Crystal record: Hf3Ni3Ge2Si (P-62m)

Hf3Ni3Ge2Si was modelled from Hf3Ti3Ge2Si (P-62m) by replacing Ti by Ni.

How was it computed?
The geometry is from r2SCAN (VASP, 500 eV cutoff) under symmetry constraints. Values from the machine-learned potential PET-OMat-S and BEEF-vdW (VASP) follow a separate relaxation.

Computing times, on virtual CPUs of a shared Intel Xeon server
Method | k-points | One run
r2SCAN (VASP) | 6×6×10 | not given
BEEF-vdW (VASP) | 6×6×10 | not given
PET-OMat-S | n/a | under 1 s on 1 CPU
PBEsol+DMFT (w2dynamics) | 10×8×8 | 5.4 min on 8 CPUs
One run is the wall time to compute the 9-atom cell from scratch, at fixed geometry with those k-points, plus any analysis of its bands, orbitals and charges, which differs between methods. DMFT's k-points and times are for primitive cells, which can have fewer atoms, and one run covers its bands and all the iterations of its loop.

The properties listed below are for a state with no moment on Ni. BEEF-vdW is a GGA with nonlocal correlation for dispersion forces, fitted with surface chemistry in mind. The density of states is a broadened average over interpolated bands, and can be 20% or more from the value at the Fermi level itself.

What does the calculation predict?
Property | r2SCAN | PET-OMat-S | BEEF-vdW
Formation energy (eV/atom) | −0.766 | −0.710 | −0.708
Volume per atom (Å³) | 14.86 | 15.16 | 15.28
Bulk modulus (GPa) | n/a | 156 | n/a
Density of states at E_F (states/eV per atom) | 0.46 | n/a | 0.50

It has no band gap in r2SCAN, and the states at the Fermi level are mainly Ni d and Hf d. Dynamical mean-field theory (PBEsol+DMFT in w2dynamics; U = 8.5 eV and J = 0.93 eV on Ni d) describes the paramagnet at 600 K. Such results depend on U and J. The paramagnet is a Fermi liquid. It has a mass enhancement of 1.2 and no large unscreened d moment.

What is known of its stability?
At 0 K, PET-OMat-S finds no imaginary vibration in a supercell of 72 atoms.

Where are the atoms?
The crystal is hexagonal (P-62m). Its primitive cell in extended XYZ format, in Å:
9
Lattice="6.3931 0 0 -3.1965 5.5366 0 0 0 3.7772" pbc="T T T"
Si 0 0 0
Ni 4.856 0 1.889
Ni 0.769 1.331 1.889
Ni -2.428 4.205 1.889
Ge 0 3.691 1.889
Ge 3.197 1.846 1.889
Hf 2.66 0 0
Hf 1.867 3.233 0
Hf -1.33 2.303 0